Relaxed structures: TiPd2Zn

In TiPd2Zn, every Pd atom was replaced by Cu, Ag or Au. Each began in the structure of TiPd2Zn, and the atoms and the lattice relaxed within its symmetry.

TiPd2Zn (I4/mmm), relaxed in r2SCAN-L (VASP):
{"group": "I4/mmm", "cell": {"a": 3.972, "c": 7.503}, "sites": [["Pd", "4d", 0, 0.5, 0.25], ["Ti", "2a", 0, 0, 0], ["Zn", "2b", 0, 0, 0.5]]}

TiPd2Zn (I4/mmm), relaxed in revTPSS (VASP):
{"group": "I4/mmm", "cell": {"a": 3.917, "c": 7.432}, "sites": [["Pd", "4d", 0, 0.5, 0.25], ["Ti", "2a", 0, 0, 0], ["Zn", "2b", 0, 0, 0.5]]}

TiCu2Zn (Fm-3m), relaxed in r2SCAN (our DFT code):
{"group": "Fm-3m", "cell": {"a": 5.933}, "sites": [["Cu", "8c", 0.25, 0.25, 0.25], ["Ti", "4a", 0, 0, 0], ["Zn", "4b", 0, 0, 0.5]]}

TiCu2Zn (Fm-3m), relaxed in r2SCAN-L (VASP):
{"group": "Fm-3m", "cell": {"a": 5.964}, "sites": [["Cu", "8c", 0.25, 0.25, 0.25], ["Ti", "4a", 0, 0, 0], ["Zn", "4b", 0, 0, 0.5]]}

TiCu2Zn (Fm-3m), relaxed in revTPSS (VASP):
{"group": "Fm-3m", "cell": {"a": 5.888}, "sites": [["Cu", "8c", 0.25, 0.25, 0.25], ["Ti", "4a", 0, 0, 0], ["Zn", "4b", 0, 0, 0.5]]}

TiAg2Zn (started in I4/mmm), relaxed in PBEsol (our DFT code):
{"group": "Fm-3m", "cell": {"a": 6.312}, "sites": [["Ag", "8c", 0.25, 0.25, 0.25], ["Ti", "4a", 0, 0, 0], ["Zn", "4b", 0, 0, 0.5]]}

TiAg2Zn (I4/mmm), relaxed in r2SCAN-L (VASP):
{"group": "I4/mmm", "cell": {"a": 4.519, "c": 6.395}, "sites": [["Ag", "4d", 0, 0.5, 0.25], ["Ti", "2a", 0, 0, 0], ["Zn", "2b", 0, 0, 0.5]]}

TiAg2Zn (started in I4/mmm), relaxed in revTPSS (VASP):
{"group": "Fm-3m", "cell": {"a": 6.306}, "sites": [["Ag", "8c", 0.25, 0.25, 0.25], ["Ti", "4a", 0, 0, 0], ["Zn", "4b", 0, 0, 0.5]]}

TiAu2Zn (Fm-3m), relaxed in r2SCAN (our DFT code):
{"group": "Fm-3m", "cell": {"a": 6.376}, "sites": [["Au", "8c", 0.25, 0.25, 0.25], ["Ti", "4a", 0, 0, 0], ["Zn", "4b", 0, 0, 0.5]]}

TiAu2Zn (Fm-3m), relaxed in PBEsol (our DFT code):
{"group": "Fm-3m", "cell": {"a": 6.334}, "sites": [["Au", "8c", 0.25, 0.25, 0.25], ["Ti", "4a", 0, 0, 0], ["Zn", "4b", 0, 0, 0.5]]}

TiAu2Zn (started in Fm-3m), relaxed in r2SCAN-L (VASP):
{"group": "I4/mmm", "cell": {"a": 4.535, "c": 6.417}, "sites": [["Au", "4d", 0, 0.5, 0.25], ["Ti", "2a", 0, 0, 0], ["Zn", "2b", 0, 0, 0.5]]}

TiAu2Zn (Fm-3m), relaxed in revTPSS (VASP):
{"group": "Fm-3m", "cell": {"a": 6.33}, "sites": [["Au", "8c", 0.25, 0.25, 0.25], ["Ti", "4a", 0, 0, 0], ["Zn", "4b", 0, 0, 0.5]]}

TiAu2Zn (I4/mmm), held on the lattice of TiPd2Zn, relaxed in r2SCAN (our DFT code):
{"group": "I4/mmm", "cell": {"a": 3.953, "c": 7.44}, "sites": [["Au", "4d", 0, 0.5, 0.25], ["Ti", "2a", 0, 0, 0], ["Zn", "2b", 0, 0, 0.5]]}

TiAu2Zn (I4/mmm), held on the lattice of TiPd2Zn, relaxed in PBEsol (our DFT code):
{"group": "I4/mmm", "cell": {"a": 3.917, "c": 7.432}, "sites": [["Au", "4d", 0, 0.5, 0.25], ["Ti", "2a", 0, 0, 0], ["Zn", "2b", 0, 0, 0.5]]}

TiAu2Zn (I4/mmm), held on the lattice of TiPd2Zn, relaxed in r2SCAN-L (VASP):
{"group": "I4/mmm", "cell": {"a": 3.972, "c": 7.503}, "sites": [["Au", "4d", 0, 0.5, 0.25], ["Ti", "2a", 0, 0, 0], ["Zn", "2b", 0, 0, 0.5]]}

TiAu2Zn (I4/mmm), held on the lattice of TiPd2Zn, relaxed in revTPSS (VASP):
{"group": "I4/mmm", "cell": {"a": 3.917, "c": 7.433}, "sites": [["Au", "4d", 0, 0.5, 0.25], ["Ti", "2a", 0, 0, 0], ["Zn", "2b", 0, 0, 0.5]]}
